Relaxed structures: Al2PSb

Films of Al2PSb with (11-20) faces were cut to different thicknesses. Each has the bulk's composition, and bare surfaces. Indices refer to the conventional cell of the ordered crystal (P3m1). The in-plane lattice was held at the bulk's, and all atoms relaxed.

The (11-20) surface of Al2PSb (P3m1), 6.1 Å film, relaxed in r2SCAN:
12
Lattice="6.791 0 0 0 7.105 0 0 0 17.0909" pbc="T T F"
Sb 5.9 1.384 6.105
P 2.496 5.869 6.503
Al 0.249 6.27 6.843
Al 3.469 0.815 6.976
Al 0.04 2.162 8.545
P 2.467 2.356 8.545
Sb 5.822 4.652 8.545
Al 3.095 4.782 8.545
Al 3.469 0.815 10.114
Al 0.249 6.27 10.248
P 2.496 5.869 10.588
Sb 5.9 1.384 10.986

The (11-20) surface of Al2PSb (P3m1), 10.2 Å film, relaxed in r2SCAN:
20
Lattice="6.791 0 0 0 7.105 0 0 0 21.1819" pbc="T T F"
Sb 5.912 1.38 6.007
P 2.528 5.931 6.641
Al 0.278 6.344 6.89
Al 3.576 0.833 7.127
Al 0.097 2.241 8.361
Sb 5.851 4.662 8.457
P 2.493 2.371 8.601
Al 3.161 4.743 8.581
Al 3.166 1.151 10.591
Sb 5.876 1.163 10.591
Al 0.097 5.833 10.591
P 2.489 5.891 10.591
P 2.493 2.371 12.581
Al 3.161 4.743 12.601
Sb 5.851 4.662 12.725
Al 0.097 2.241 12.821
Al 3.576 0.833 14.055
Al 0.278 6.344 14.292
P 2.528 5.931 14.54
Sb 5.912 1.38 15.175

The (11-20) surface of Al2PSb (P3m1), 14.3 Å film, relaxed in r2SCAN:
28
Lattice="6.791 0 0 0 7.105 0 0 0 25.2728" pbc="T T F"
Sb 5.924 1.396 5.956
P 2.545 5.964 6.716
Al 0.285 6.376 6.883
Al 3.617 0.865 7.161
Al 0.129 2.263 8.297
Sb 5.869 4.671 8.426
P 2.513 2.381 8.65
Al 3.183 4.75 8.637
Sb 5.883 1.158 10.486
Al 0.12 5.852 10.548
Al 3.193 1.147 10.648
P 2.504 5.896 10.661
Al 0.108 2.298 12.636
P 2.5 2.343 12.636
Al 3.19 4.702 12.636
Sb 5.861 4.689 12.636
Al 3.193 1.147 14.625
P 2.504 5.896 14.612
Al 0.12 5.852 14.725
Sb 5.883 1.158 14.787
P 2.513 2.381 16.623
Al 3.183 4.75 16.635
Sb 5.869 4.671 16.847
Al 0.129 2.263 16.975
Al 3.617 0.865 18.112
Al 0.285 6.376 18.39
P 2.545 5.964 18.557
Sb 5.924 1.396 19.317

The (11-20) surface of Al2PSb (P3m1), 14.3 Å film, relaxed in PBEsol:
28
Lattice="6.7626 0 0 0 7.086 0 0 0 25.2728" pbc="T T F"
Sb 5.906 1.404 5.947
P 2.551 5.951 6.733
Al 0.293 6.395 6.945
Al 3.651 0.851 7.234
Al 0.133 2.242 8.291
Sb 5.836 4.645 8.428
P 2.503 2.382 8.671
Al 3.158 4.744 8.663
Sb 5.846 1.148 10.474
Al 0.11 5.825 10.544
Al 3.162 1.144 10.655
P 2.489 5.885 10.673
Al 0.093 2.278 12.636
P 2.482 2.337 12.636
Al 3.162 4.685 12.636
Sb 5.825 4.67 12.636
Al 3.162 1.144 14.618
P 2.489 5.885 14.599
Al 0.11 5.825 14.728
Sb 5.846 1.148 14.799
P 2.503 2.382 16.601
Al 3.158 4.744 16.61
Sb 5.836 4.645 16.845
Al 0.133 2.242 16.982
Al 3.651 0.851 18.039
Al 0.293 6.395 18.327
P 2.551 5.951 18.539
Sb 5.906 1.404 19.325

The (11-20) surface of Al2PSb (P3m1), 18.4 Å film, relaxed in r2SCAN:
36
Lattice="6.791 0 0 0 7.105 0 0 0 29.3637" pbc="T T F"
Sb 5.933 1.41 5.933
P 2.556 5.987 6.755
Al 0.294 6.399 6.883
Al 3.642 0.886 7.181
Al 0.146 2.279 8.27
Sb 5.88 4.682 8.41
P 2.525 2.395 8.672
Al 3.197 4.763 8.67
Sb 5.892 1.166 10.444
Al 0.131 5.864 10.53
Al 3.204 1.157 10.674
P 2.514 5.904 10.701
Al 0.123 2.31 12.581
Sb 5.869 4.693 12.606
P 2.511 2.339 12.678
Al 3.201 4.699 12.68
Al 3.205 1.135 14.682
Sb 5.877 1.141 14.682
Al 0.13 5.863 14.682
P 2.512 5.886 14.682
P 2.511 2.339 16.686
Al 3.201 4.699 16.684
Al 0.123 2.31 16.782
Sb 5.869 4.693 16.758
Al 3.204 1.157 18.69
P 2.514 5.904 18.663
Al 0.131 5.864 18.834
Sb 5.892 1.166 18.919
P 2.525 2.395 20.692
Al 3.197 4.763 20.694
Sb 5.88 4.682 20.953
Al 0.146 2.279 21.094
Al 3.642 0.886 22.183
Al 0.294 6.399 22.481
P 2.556 5.987 22.608
Sb 5.933 1.41 23.431

The (11-20) surface of Al2PSb (P3m1), 18.4 Å film, relaxed in PBEsol:
36
Lattice="6.7626 0 0 0 7.086 0 0 0 29.3637" pbc="T T F"
Sb 5.919 1.42 5.924
P 2.568 5.983 6.794
Al 0.305 6.425 6.956
Al 3.69 0.878 7.271
Al 0.157 2.262 8.26
Sb 5.85 4.656 8.415
P 2.518 2.399 8.706
Al 3.176 4.759 8.712
Sb 5.853 1.155 10.425
Al 0.124 5.838 10.528
Al 3.173 1.155 10.691
P 2.499 5.893 10.729
Al 0.109 2.291 12.574
Sb 5.833 4.673 12.606
P 2.493 2.329 12.69
Al 3.173 4.679 12.692
Al 3.176 1.124 14.682
Sb 5.841 1.13 14.682
Al 0.121 5.835 14.682
P 2.497 5.867 14.682
P 2.493 2.329 16.674
Al 3.173 4.679 16.671
Al 0.109 2.291 16.79
Sb 5.833 4.673 16.758
P 2.499 5.893 18.634
Al 3.173 1.155 18.673
Al 0.124 5.838 18.835
Sb 5.853 1.155 18.939
P 2.518 2.399 20.658
Al 3.176 4.759 20.652
Sb 5.85 4.656 20.949
Al 0.157 2.262 21.104
Al 3.69 0.878 22.093
Al 0.305 6.425 22.408
P 2.568 5.983 22.57
Sb 5.919 1.42 23.439
